Relaxed structures: ZrPt2SSe5

A uniaxial stress strained ZrPt2SSe5 along [0001]. Positive strain is tensile. The atoms and the rest of the lattice relaxed, so that the only stress is the imposed one.

ZrPt2SSe5 (P3m1), relaxed in r2SCAN+D3(BJ) (our DFT code):
{"group": "P3m1", "cell": {"a": 3.707, "c": 16.552}, "sites": [["Pt", "1a", 0, 0, 0.018], ["Pt", "1a", 0, 0, 0.3159], ["S", "1b", "1/3", "2/3", 0.0881], ["Se", "1b", "1/3", "2/3", 0.3953], ["Se", "1b", "1/3", "2/3", 0.7655], ["Se", "1c", "2/3", "1/3", 0.2377], ["Se", "1c", "2/3", "1/3", 0.5714], ["Se", "1c", "2/3", "1/3", 0.9399], ["Zr", "1a", 0, 0, 0.6682]]}

ZrPt2SSe5 (P3m1), relaxed in rVV10 (our DFT code):
{"group": "P3m1", "cell": {"a": 3.776, "c": 16.525}, "sites": [["Pt", "1a", 0, 0, 0.0167], ["Pt", "1a", 0, 0, 0.3171], ["S", "1b", "1/3", "2/3", 0.0887], ["Se", "1b", "1/3", "2/3", 0.3985], ["Se", "1b", "1/3", "2/3", 0.7671], ["Se", "1c", "2/3", "1/3", 0.2367], ["Se", "1c", "2/3", "1/3", 0.5702], ["Se", "1c", "2/3", "1/3", 0.9367], ["Zr", "1a", 0, 0, 0.6684]]}

ZrPt2SSe5 (P3m1), relaxed in HSE06+D3(BJ) (our DFT code):
{"group": "P3m1", "cell": {"a": 3.666, "c": 15.652}, "sites": [["Pt", "1a", 0, 0, 0.0192], ["Pt", "1a", 0, 0, 0.3147], ["S", "1b", "1/3", "2/3", 0.0925], ["Se", "1b", "1/3", "2/3", 0.3978], ["Se", "1b", "1/3", "2/3", 0.7714], ["Se", "1c", "2/3", "1/3", 0.2329], ["Se", "1c", "2/3", "1/3", 0.5659], ["Se", "1c", "2/3", "1/3", 0.9374], ["Zr", "1a", 0, 0, 0.6683]]}

ZrPt2SSe5 (P3m1), relaxed in optB88-vdW (CP2K):
{"group": "P3m1", "cell": {"a": 3.755, "c": 16.858}, "sites": [["Pt", "1a", 0, 0, 0.0171], ["Pt", "1a", 0, 0, 0.317], ["S", "1b", "1/3", "2/3", 0.0875], ["Se", "1b", "1/3", "2/3", 0.397], ["Se", "1b", "1/3", "2/3", 0.7648], ["Se", "1c", "2/3", "1/3", 0.2379], ["Se", "1c", "2/3", "1/3", 0.5722], ["Se", "1c", "2/3", "1/3", 0.9382], ["Zr", "1a", 0, 0, 0.6683]]}

ZrPt2SSe5 (P3m1), +0.75% uniaxial strain along [0001], relaxed in r2SCAN+D3(BJ) (our DFT code):
{"group": "P3m1", "cell": {"a": 3.704, "c": 16.667}, "sites": [["Pt", "1a", 0, 0, 0.0178], ["Pt", "1a", 0, 0, 0.3161], ["S", "1b", "1/3", "2/3", 0.0876], ["Se", "1b", "1/3", "2/3", 0.3951], ["Se", "1b", "1/3", "2/3", 0.7649], ["Se", "1c", "2/3", "1/3", 0.2382], ["Se", "1c", "2/3", "1/3", 0.572], ["Se", "1c", "2/3", "1/3", 0.9402], ["Zr", "1a", 0, 0, 0.6682]]}

ZrPt2SSe5 (P3m1), +0.75% uniaxial strain along [0001], relaxed in rVV10 (our DFT code):
{"group": "P3m1", "cell": {"a": 3.773, "c": 16.651}, "sites": [["Pt", "1a", 0, 0, 0.0167], ["Pt", "1a", 0, 0, 0.3171], ["S", "1b", "1/3", "2/3", 0.0882], ["Se", "1b", "1/3", "2/3", 0.3981], ["Se", "1b", "1/3", "2/3", 0.7665], ["Se", "1c", "2/3", "1/3", 0.2371], ["Se", "1c", "2/3", "1/3", 0.5708], ["Se", "1c", "2/3", "1/3", 0.937], ["Zr", "1a", 0, 0, 0.6684]]}

ZrPt2SSe5 (P3m1), +0.75% uniaxial strain along [0001], relaxed in HSE06+D3(BJ) (our DFT code):
{"group": "P3m1", "cell": {"a": 3.663, "c": 15.766}, "sites": [["Pt", "1a", 0, 0, 0.0193], ["Pt", "1a", 0, 0, 0.3147], ["S", "1b", "1/3", "2/3", 0.0922], ["Se", "1b", "1/3", "2/3", 0.3975], ["Se", "1b", "1/3", "2/3", 0.7707], ["Se", "1c", "2/3", "1/3", 0.2333], ["Se", "1c", "2/3", "1/3", 0.5664], ["Se", "1c", "2/3", "1/3", 0.9378], ["Zr", "1a", 0, 0, 0.6682]]}

ZrPt2SSe5 (P3m1), +1.5% uniaxial strain along [0001], relaxed in r2SCAN+D3(BJ) (our DFT code):
{"group": "P3m1", "cell": {"a": 3.702, "c": 16.791}, "sites": [["Pt", "1a", 0, 0, 0.0176], ["Pt", "1a", 0, 0, 0.3163], ["S", "1b", "1/3", "2/3", 0.087], ["Se", "1b", "1/3", "2/3", 0.3949], ["Se", "1b", "1/3", "2/3", 0.7643], ["Se", "1c", "2/3", "1/3", 0.2388], ["Se", "1c", "2/3", "1/3", 0.5726], ["Se", "1c", "2/3", "1/3", 0.9404], ["Zr", "1a", 0, 0, 0.6682]]}

ZrPt2SSe5 (P3m1), +1.5% uniaxial strain along [0001], relaxed in rVV10 (our DFT code):
{"group": "P3m1", "cell": {"a": 3.77, "c": 16.775}, "sites": [["Pt", "1a", 0, 0, 0.0166], ["Pt", "1a", 0, 0, 0.3171], ["S", "1b", "1/3", "2/3", 0.0878], ["Se", "1b", "1/3", "2/3", 0.3978], ["Se", "1b", "1/3", "2/3", 0.7659], ["Se", "1c", "2/3", "1/3", 0.2375], ["Se", "1c", "2/3", "1/3", 0.5714], ["Se", "1c", "2/3", "1/3", 0.9374], ["Zr", "1a", 0, 0, 0.6684]]}

ZrPt2SSe5 (P3m1), +1.5% uniaxial strain along [0001], relaxed in HSE06+D3(BJ) (our DFT code):
{"group": "P3m1", "cell": {"a": 3.66, "c": 15.883}, "sites": [["Pt", "1a", 0, 0, 0.0193], ["Pt", "1a", 0, 0, 0.3148], ["S", "1b", "1/3", "2/3", 0.0919], ["Se", "1b", "1/3", "2/3", 0.3972], ["Se", "1b", "1/3", "2/3", 0.7699], ["Se", "1c", "2/3", "1/3", 0.2338], ["Se", "1c", "2/3", "1/3", 0.5668], ["Se", "1c", "2/3", "1/3", 0.9382], ["Zr", "1a", 0, 0, 0.6681]]}

ZrPt2SSe5 (P3m1), +2.25% uniaxial strain along [0001], relaxed in r2SCAN+D3(BJ) (our DFT code):
{"group": "P3m1", "cell": {"a": 3.7, "c": 16.915}, "sites": [["Pt", "1a", 0, 0, 0.0174], ["Pt", "1a", 0, 0, 0.3165], ["S", "1b", "1/3", "2/3", 0.0864], ["Se", "1b", "1/3", "2/3", 0.3946], ["Se", "1b", "1/3", "2/3", 0.7636], ["Se", "1c", "2/3", "1/3", 0.2395], ["Se", "1c", "2/3", "1/3", 0.5731], ["Se", "1c", "2/3", "1/3", 0.9406], ["Zr", "1a", 0, 0, 0.6681]]}

ZrPt2SSe5 (P3m1), +2.25% uniaxial strain along [0001], relaxed in rVV10 (our DFT code):
{"group": "P3m1", "cell": {"a": 3.767, "c": 16.899}, "sites": [["Pt", "1a", 0, 0, 0.0166], ["Pt", "1a", 0, 0, 0.3172], ["S", "1b", "1/3", "2/3", 0.0874], ["Se", "1b", "1/3", "2/3", 0.3974], ["Se", "1b", "1/3", "2/3", 0.7653], ["Se", "1c", "2/3", "1/3", 0.2379], ["Se", "1c", "2/3", "1/3", 0.572], ["Se", "1c", "2/3", "1/3", 0.9377], ["Zr", "1a", 0, 0, 0.6684]]}

ZrPt2SSe5 (P3m1), +2.25% uniaxial strain along [0001], relaxed in HSE06+D3(BJ) (our DFT code):
{"group": "P3m1", "cell": {"a": 3.657, "c": 16.001}, "sites": [["Pt", "1a", 0, 0, 0.0191], ["Pt", "1a", 0, 0, 0.3149], ["S", "1b", "1/3", "2/3", 0.0913], ["Se", "1b", "1/3", "2/3", 0.3969], ["Se", "1b", "1/3", "2/3", 0.7694], ["Se", "1c", "2/3", "1/3", 0.2342], ["Se", "1c", "2/3", "1/3", 0.5675], ["Se", "1c", "2/3", "1/3", 0.9384], ["Zr", "1a", 0, 0, 0.6682]]}

ZrPt2SSe5 (P3m1), +2.25% uniaxial strain along [0001], relaxed in optB88-vdW (CP2K):
{"group": "P3m1", "cell": {"a": 3.748, "c": 17.236}, "sites": [["Pt", "1a", 0, 0, 0.0169], ["Pt", "1a", 0, 0, 0.3171], ["S", "1b", "1/3", "2/3", 0.0862], ["Se", "1b", "1/3", "2/3", 0.3959], ["Se", "1b", "1/3", "2/3", 0.763], ["Se", "1c", "2/3", "1/3", 0.2393], ["Se", "1c", "2/3", "1/3", 0.574], ["Se", "1c", "2/3", "1/3", 0.9393], ["Zr", "1a", 0, 0, 0.6683]]}

ZrPt2SSe5 (P3m1), +2.25% uniaxial strain along [0001], other dimensions held, relaxed in r2SCAN+D3(BJ) (our DFT code):
{"group": "P3m1", "cell": {"a": 3.707, "c": 16.915}, "sites": [["Pt", "1a", 0, 0, 0.0175], ["Pt", "1a", 0, 0, 0.3164], ["S", "1b", "1/3", "2/3", 0.0864], ["Se", "1b", "1/3", "2/3", 0.3942], ["Se", "1b", "1/3", "2/3", 0.7635], ["Se", "1c", "2/3", "1/3", 0.2395], ["Se", "1c", "2/3", "1/3", 0.5733], ["Se", "1c", "2/3", "1/3", 0.941], ["Zr", "1a", 0, 0, 0.6682]]}

ZrPt2SSe5 (P3m1), +2.25% uniaxial strain along [0001], other dimensions held, relaxed in rVV10 (our DFT code):
{"group": "P3m1", "cell": {"a": 3.776, "c": 16.899}, "sites": [["Pt", "1a", 0, 0, 0.0167], ["Pt", "1a", 0, 0, 0.317], ["S", "1b", "1/3", "2/3", 0.0874], ["Se", "1b", "1/3", "2/3", 0.397], ["Se", "1b", "1/3", "2/3", 0.7651], ["Se", "1c", "2/3", "1/3", 0.238], ["Se", "1c", "2/3", "1/3", 0.5722], ["Se", "1c", "2/3", "1/3", 0.9382], ["Zr", "1a", 0, 0, 0.6684]]}

ZrPt2SSe5 (P3m1), +2.25% uniaxial strain along [0001], other dimensions held, relaxed in HSE06+D3(BJ) (our DFT code):
{"group": "P3m1", "cell": {"a": 3.666, "c": 16.001}, "sites": [["Pt", "1a", 0, 0, 0.0193], ["Pt", "1a", 0, 0, 0.3147], ["S", "1b", "1/3", "2/3", 0.0913], ["Se", "1b", "1/3", "2/3", 0.3964], ["Se", "1b", "1/3", "2/3", 0.7692], ["Se", "1c", "2/3", "1/3", 0.2343], ["Se", "1c", "2/3", "1/3", 0.5677], ["Se", "1c", "2/3", "1/3", 0.9389], ["Zr", "1a", 0, 0, 0.6682]]}
